Relaxed structures: CaIn3Bi2

Films of CaIn3Bi2 with (001) faces were cut to different thicknesses. Each has the bulk's composition, and bare surfaces. Indices refer to the conventional cell of the ordered crystal (C2/c). The in-plane lattice was held at the bulk's, and all atoms relaxed.

CaIn3Bi2 (C2/c), relaxed in r2SCAN:
{"group": "C2/c", "cell": {"a": 12.156, "b": 6.715, "c": 9.374, "beta": 113.01}, "sites": [["Bi", "8f", 0.1625, 0.0077, 0.0831], ["Ca", "4e", 0, 0.2407, 0.75], ["In", "4e", 0, 0.2616, 0.25], ["In", "8f", 0.156, 0.4935, 0.5753]]}

The (001) surface of CaIn3Bi2 (C2/c), 4.5 Å film, relaxed in PBEsol:
6
Lattice="6.6928 0.0141 0 -3.2586 5.7304 0 0 0 16.2169" pbc="T T F"
Bi 0.651 0.55 6.509
In -0.557 3.454 6.946
In 4.746 0.912 8.108
Ca 3.141 3.736 8.108
In 1.839 1.025 9.27
Bi 0.458 4.232 9.708

The (001) surface of CaIn3Bi2 (C2/c), 4.5 Å film, relaxed in r2SCAN:
6
Lattice="6.9158 0.0699 0 -3.3196 5.8378 0 0 0 16.2169" pbc="T T F"
Bi 0.605 0.559 6.567
In -0.589 3.47 6.977
In 4.91 0.976 8.108
Ca 3.273 3.854 8.108
In 1.982 1.069 9.24
Bi 0.554 4.392 9.65

The (001) surface of CaIn3Bi2 (C2/c), 8.9 Å film, relaxed in PBEsol:
12
Lattice="6.6928 0.0141 0 -3.2586 5.7304 0 0 0 20.6804" pbc="T T F"
Bi 2.551 0.8 6.749
In -0.473 1.087 7.356
In 1.102 4.119 7.474
Ca 4.282 3.608 8.002
In 2.288 0.558 9.635
Bi 2.514 5.684 10.302
Bi 0.013 3.336 10.379
In 3.499 2.733 11.046
Ca -1.754 5.413 12.678
In 1.426 4.901 13.207
In -0.434 2.189 13.325
Bi 3.235 2.49 13.931

The (001) surface of CaIn3Bi2 (C2/c), 8.9 Å film, relaxed in r2SCAN:
12
Lattice="6.9158 0.0699 0 -3.3196 5.8378 0 0 0 20.6804" pbc="T T F"
Bi 2.512 0.803 6.752
In -0.415 1.272 7.437
In 1.189 4.467 7.486
Ca 4.388 3.766 7.943
In 2.314 0.619 9.671
Bi -0.039 3.486 10.33
Bi 2.726 5.767 10.35
In 3.692 2.796 11.01
Ca -1.702 5.487 12.737
In -0.495 2.074 13.243
In 1.497 4.786 13.194
Bi 3.494 2.612 13.928

The (001) surface of CaIn3Bi2 (C2/c), 13.4 Å film, relaxed in PBEsol:
18
Lattice="6.6928 0.0141 0 -3.2586 5.7304 0 0 0 25.144" pbc="T T F"
Bi 0.999 0.677 6.74
In -0.591 3.716 6.953
In 4.781 0.997 7.949
Ca 2.693 3.567 7.986
In 1.703 0.606 9.593
Bi -0.141 3.456 9.966
Bi 2.445 5.349 10.907
In 3.868 2.368 11.07
In 1.091 2.288 12.572
Ca -0.597 5.257 12.572
In 3.037 5.687 14.074
Bi 4.461 2.704 14.237
Bi 0.718 3.944 15.178
In 2.224 0.903 15.551
Ca -0.827 1.565 17.158
In 3.749 4.202 17.195
In 0.724 4.464 18.191
Bi 2.523 1.543 18.404

The (001) surface of CaIn3Bi2 (C2/c), 17.9 Å film, relaxed in PBEsol:
24
Lattice="6.6928 0.0141 0 -3.2586 5.7304 0 0 0 29.6075" pbc="T T F"
Bi 1.936 1.169 6.764
In 0.273 4.272 7.138
In 5.599 1.513 7.795
Ca 3.518 4.093 7.85
In 2.691 0.96 9.612
Bi 0.94 3.877 10.13
In 4.711 2.892 10.678
Bi -0.065 0.176 10.812
Ca -0.398 5.405 12.717
In 1.304 2.605 13.059
Bi 4.562 2.509 13.698
In 2.978 5.485 13.86
In 1.901 1.082 15.747
Bi 0.317 4.057 15.91
In 3.575 3.961 16.548
Ca 5.277 1.161 16.891
Bi 1.51 0.646 18.796
In 0.169 3.674 18.929
Bi 3.939 2.69 19.477
In 2.188 5.606 19.996
Ca 1.361 2.473 21.758
In -0.72 5.053 21.812
In 4.606 2.294 22.469
Bi 2.943 5.398 22.843

The (001) surface of CaIn3Bi2 (C2/c), 17.9 Å film, relaxed in r2SCAN:
24
Lattice="6.9158 0.0699 0 -3.3196 5.8378 0 0 0 29.6075" pbc="T T F"
Bi 2.179 0.96 6.914
In 0.423 4.244 7.39
In 6.061 1.465 7.742
Ca 3.721 3.994 7.946
In 3.117 1.032 9.761
Bi 1.269 4.14 10.403
In -1.531 2.802 10.596
Bi 0.318 0.19 10.722
Ca -0.445 5.409 12.93
In 1.407 2.65 13.329
Bi 4.542 2.575 13.54
In 3.128 5.893 13.665
In 1.968 0.868 15.942
Bi 0.554 4.186 16.068
In 3.689 4.11 16.278
Ca 5.541 1.351 16.678
Bi 1.182 0.663 18.886
In -0.289 3.889 19.012
Bi 3.827 2.621 19.204
In 1.979 5.728 19.847
Ca 1.375 2.766 21.662
In -0.965 5.296 21.866
In 4.673 2.516 22.218
Bi 2.917 5.801 22.693
